Relaxed structures: CdF2

Biaxial strain was applied to CdF2 in the (010) plane. Positive strain is tensile. The atoms and the rest of the lattice relaxed, so that the only stress is the imposed one.

CdF2 (Pnma), relaxed in HSE06 (VASP):
{"group": "Pnma", "cell": {"a": 5.851, "b": 3.63, "c": 7.042}, "sites": [["Cd", "4c", 0.2443, 0.75, 0.3988], ["F", "4c", 0.0055, 0.75, 0.6568], ["F", "4c", 0.1376, 0.75, 0.085]]}

CdF2 (Pnma), +1% biaxial strain in the (010) plane, relaxed in HSE06 (VASP):
{"group": "Pnma", "cell": {"a": 5.906, "b": 3.599, "c": 7.122}, "sites": [["Cd", "4c", 0.2445, 0.75, 0.3992], ["F", "4c", 0.0033, 0.75, 0.6545], ["F", "4c", 0.1364, 0.75, 0.0862]]}

CdF2 (Pnma), +1% biaxial strain in the (010) plane, relaxed in PBEsol (Quantum ESPRESSO):
{"group": "Pnma", "cell": {"a": 5.872, "b": 3.539, "c": 7.032}, "sites": [["Cd", "4c", 0.2451, 0.75, 0.3936], ["F", "4c", 0.0114, 0.75, 0.6593], ["F", "4c", 0.139, 0.75, 0.0818]]}

CdF2 (Pnma), +1% biaxial strain in the (010) plane, relaxed in r2SCAN (VASP):
{"group": "Pnma", "cell": {"a": 5.908, "b": 3.521, "c": 7.021}, "sites": [["Cd", "4c", 0.2468, 0.75, 0.3891], ["F", "4c", 0.0168, 0.75, 0.6624], ["F", "4c", 0.141, 0.75, 0.0778]]}

CdF2 (Pnma), +2% biaxial strain in the (010) plane, relaxed in HSE06 (VASP):
{"group": "Pnma", "cell": {"a": 5.965, "b": 3.572, "c": 7.192}, "sites": [["Cd", "4c", 0.2447, 0.75, 0.4001], ["F", "4c", 0.0008, 0.75, 0.6526], ["F", "4c", 0.1356, 0.75, 0.0871]]}

CdF2 (Pnma), +2% biaxial strain in the (010) plane, relaxed in PBEsol (Quantum ESPRESSO):
{"group": "Pnma", "cell": {"a": 5.93, "b": 3.503, "c": 7.102}, "sites": [["Cd", "4c", 0.2455, 0.75, 0.3934], ["F", "4c", 0.0101, 0.75, 0.6579], ["F", "4c", 0.1385, 0.75, 0.0824]]}

CdF2 (Pnma), +2% biaxial strain in the (010) plane, relaxed in r2SCAN (VASP):
{"group": "Pnma", "cell": {"a": 5.966, "b": 3.482, "c": 7.09}, "sites": [["Cd", "4c", 0.2473, 0.75, 0.3879], ["F", "4c", 0.0163, 0.75, 0.6614], ["F", "4c", 0.1408, 0.75, 0.078]]}

CdF2 (Pnma), +3% biaxial strain in the (010) plane, relaxed in HSE06 (VASP):
{"group": "Pnma", "cell": {"a": 6.023, "b": 3.549, "c": 7.263}, "sites": [["Cd", "4c", 0.2448, 0.75, 0.4017], ["F", "4c", 0.0025, 0.25, 0.3493], ["F", "4c", 0.1348, 0.75, 0.0881]]}

CdF2 (Pnma), +3% biaxial strain in the (010) plane, relaxed in PBEsol (Quantum ESPRESSO):
{"group": "Pnma", "cell": {"a": 5.989, "b": 3.471, "c": 7.171}, "sites": [["Cd", "4c", 0.2458, 0.75, 0.3934], ["F", "4c", 0.0085, 0.75, 0.6565], ["F", "4c", 0.1381, 0.75, 0.0831]]}

CdF2 (Pnma), +3% biaxial strain in the (010) plane, relaxed in r2SCAN (VASP):
{"group": "Pnma", "cell": {"a": 6.025, "b": 3.444, "c": 7.16}, "sites": [["Cd", "4c", 0.2478, 0.75, 0.3867], ["F", "4c", 0.0155, 0.75, 0.6608], ["F", "4c", 0.141, 0.75, 0.0779]]}

CdF2 (Pnma), +3% biaxial strain in the (010) plane, other dimensions held, relaxed in HSE06 (VASP):
{"group": "Pnma", "cell": {"a": 6.023, "b": 3.632, "c": 7.263}, "sites": [["Cd", "4c", 0.2438, 0.75, 0.4079], ["F", "4c", 0.0108, 0.25, 0.3537], ["F", "4c", 0.1308, 0.75, 0.0924]]}

CdF2 (Pnma), +3% biaxial strain in the (010) plane, other dimensions held, relaxed in PBEsol (Quantum ESPRESSO):
{"group": "Pnma", "cell": {"a": 5.989, "b": 3.576, "c": 7.171}, "sites": [["Cd", "4c", 0.2441, 0.75, 0.4021], ["F", "4c", 0.0017, 0.25, 0.3486], ["F", "4c", 0.1342, 0.75, 0.0884]]}

CdF2 (Pnma), +3% biaxial strain in the (010) plane, other dimensions held, relaxed in r2SCAN (VASP):
{"group": "Pnma", "cell": {"a": 6.025, "b": 3.561, "c": 7.16}, "sites": [["Cd", "4c", 0.2452, 0.75, 0.3961], ["F", "4c", 0.0067, 0.75, 0.6555], ["F", "4c", 0.1375, 0.75, 0.0834]]}
